Relaxed structures: Sc3In2GaN6

In Sc3In2GaN6, every In atom was replaced by Al or Y. Each began in the structure of Sc3In2GaN6, and the atoms and the lattice relaxed within its symmetry.

Sc3In2GaN6 (P3m1), relaxed in rev-vdW-DF2 (VASP):
{"group": "P3m1", "cell": {"a": 3.5, "c": 16.266}, "sites": [["Ga", "1b", "1/3", "2/3", 0.002], ["In", "1b", "1/3", "2/3", 0.327], ["In", "1b", "1/3", "2/3", 0.671], ["N", "1b", "1/3", "2/3", 0.1211], ["N", "1b", "1/3", "2/3", 0.4623], ["N", "1b", "1/3", "2/3", 0.8063], ["N", "1c", "2/3", "1/3", 0.2824], ["N", "1c", "2/3", "1/3", 0.6265], ["N", "1c", "2/3", "1/3", 0.9712], ["Sc", "1c", "2/3", "1/3", 0.1527], ["Sc", "1c", "2/3", "1/3", 0.4967], ["Sc", "1c", "2/3", "1/3", 0.8408]]}

Sc3In2GaN6 (P3m1), relaxed in OFR2 (VASP):
{"group": "P3m1", "cell": {"a": 3.489, "c": 16.162}, "sites": [["Ga", "1b", "1/3", "2/3", 0.002], ["In", "1b", "1/3", "2/3", 0.3268], ["In", "1b", "1/3", "2/3", 0.6711], ["N", "1b", "1/3", "2/3", 0.121], ["N", "1b", "1/3", "2/3", 0.4621], ["N", "1b", "1/3", "2/3", 0.8064], ["N", "1c", "2/3", "1/3", 0.2825], ["N", "1c", "2/3", "1/3", 0.6268], ["N", "1c", "2/3", "1/3", 0.9717], ["Sc", "1c", "2/3", "1/3", 0.1521], ["Sc", "1c", "2/3", "1/3", 0.4965], ["Sc", "1c", "2/3", "1/3", 0.8409]]}

Sc3Al2GaN6 (P3m1), relaxed in rev-vdW-DF2 (VASP):
{"group": "P3m1", "cell": {"a": 3.345, "c": 15.628}, "sites": [["Al", "1b", "1/3", "2/3", 0.3354], ["Al", "1b", "1/3", "2/3", 0.6652], ["Ga", "1b", "1/3", "2/3", 0.0001], ["N", "1b", "1/3", "2/3", 0.1259], ["N", "1b", "1/3", "2/3", 0.4559], ["N", "1b", "1/3", "2/3", 0.7858], ["N", "1c", "2/3", "1/3", 0.304], ["N", "1c", "2/3", "1/3", 0.6339], ["N", "1c", "2/3", "1/3", 0.9645], ["Sc", "1c", "2/3", "1/3", 0.1664], ["Sc", "1c", "2/3", "1/3", 0.4963], ["Sc", "1c", "2/3", "1/3", 0.8266]]}

Sc3Al2GaN6 (P3m1), relaxed in OFR2 (VASP):
{"group": "P3m1", "cell": {"a": 3.339, "c": 15.538}, "sites": [["Al", "1b", "1/3", "2/3", 0.3351], ["Al", "1b", "1/3", "2/3", 0.6655], ["Ga", "1b", "1/3", "2/3", 0.0001], ["N", "1b", "1/3", "2/3", 0.1256], ["N", "1b", "1/3", "2/3", 0.456], ["N", "1b", "1/3", "2/3", 0.7864], ["N", "1c", "2/3", "1/3", 0.3038], ["N", "1c", "2/3", "1/3", 0.6342], ["N", "1c", "2/3", "1/3", 0.9649], ["Sc", "1c", "2/3", "1/3", 0.1658], ["Sc", "1c", "2/3", "1/3", 0.496], ["Sc", "1c", "2/3", "1/3", 0.8267]]}

Sc3Y2GaN6 (P-6m2), relaxed in PBEsol (our DFT code):
{"group": "P-6m2", "cell": {"a": 3.802, "c": 13.574}, "sites": [["Ga", "1b", 0, 0, 0.5], ["N", "1a", 0, 0, 0], ["N", "1d", "1/3", "2/3", 0.5], ["N", "2g", 0, 0, 0.3477], ["N", "2h", "1/3", "2/3", 0.1709], ["Sc", "1c", "1/3", "2/3", 0], ["Sc", "2h", "1/3", "2/3", 0.3474], ["Y", "2g", 0, 0, 0.1731]]}

Sc3Y2GaN6 (P-6m2), relaxed in rev-vdW-DF2 (VASP):
{"group": "P-6m2", "cell": {"a": 3.82, "c": 13.679}, "sites": [["Ga", "1b", 0, 0, 0.5], ["N", "1a", 0, 0, 0], ["N", "1d", "1/3", "2/3", 0.5], ["N", "2g", 0, 0, 0.3473], ["N", "2h", "1/3", "2/3", 0.171], ["Sc", "1c", "1/3", "2/3", 0], ["Sc", "2h", "1/3", "2/3", 0.3471], ["Y", "2g", 0, 0, 0.173]]}

Sc3Y2GaN6 (P-6m2), relaxed in r2SCAN+D3(BJ) (our DFT code):
{"group": "P-6m2", "cell": {"a": 3.811, "c": 13.616}, "sites": [["Ga", "1b", 0, 0, 0.5], ["N", "1a", 0, 0, 0], ["N", "1d", "1/3", "2/3", 0.5], ["N", "2g", 0, 0, 0.3489], ["N", "2h", "1/3", "2/3", 0.1714], ["Sc", "1c", "1/3", "2/3", 0], ["Sc", "2h", "1/3", "2/3", 0.348], ["Y", "2g", 0, 0, 0.1735]]}

Sc3Y2GaN6 (P-6m2), relaxed in OFR2 (VASP):
{"group": "P-6m2", "cell": {"a": 3.809, "c": 13.613}, "sites": [["Ga", "1b", 0, 0, 0.5], ["N", "1a", 0, 0, 0], ["N", "1d", "1/3", "2/3", 0.5], ["N", "2g", 0, 0, 0.3477], ["N", "2h", "1/3", "2/3", 0.1711], ["Sc", "1c", "1/3", "2/3", 0], ["Sc", "2h", "1/3", "2/3", 0.3473], ["Y", "2g", 0, 0, 0.1731]]}

Sc3Y2GaN6 (P3m1), held on the lattice of Sc3In2GaN6, relaxed in rev-vdW-DF2 (VASP):
{"group": "P3m1", "cell": {"a": 3.5, "c": 16.266}, "sites": [["Ga", "1b", "1/3", "2/3", 0.0043], ["N", "1b", "1/3", "2/3", 0.1227], ["N", "1b", "1/3", "2/3", 0.4622], ["N", "1b", "1/3", "2/3", 0.8109], ["N", "1c", "2/3", "1/3", 0.2757], ["N", "1c", "2/3", "1/3", 0.6238], ["N", "1c", "2/3", "1/3", 0.9767], ["Sc", "1c", "2/3", "1/3", 0.1488], ["Sc", "1c", "2/3", "1/3", 0.4967], ["Sc", "1c", "2/3", "1/3", 0.8474], ["Y", "1b", "1/3", "2/3", 0.321], ["Y", "1b", "1/3", "2/3", 0.6697]]}

Sc3Y2GaN6 (P3m1), held on the lattice of Sc3In2GaN6, relaxed in OFR2 (VASP):
{"group": "P3m1", "cell": {"a": 3.489, "c": 16.162}, "sites": [["Ga", "1b", "1/3", "2/3", 0.0037], ["N", "1b", "1/3", "2/3", 0.1222], ["N", "1b", "1/3", "2/3", 0.4624], ["N", "1b", "1/3", "2/3", 0.8115], ["N", "1c", "2/3", "1/3", 0.2755], ["N", "1c", "2/3", "1/3", 0.6245], ["N", "1c", "2/3", "1/3", 0.9772], ["Sc", "1c", "2/3", "1/3", 0.1479], ["Sc", "1c", "2/3", "1/3", 0.4969], ["Sc", "1c", "2/3", "1/3", 0.8477], ["Y", "1b", "1/3", "2/3", 0.3207], ["Y", "1b", "1/3", "2/3", 0.67]]}
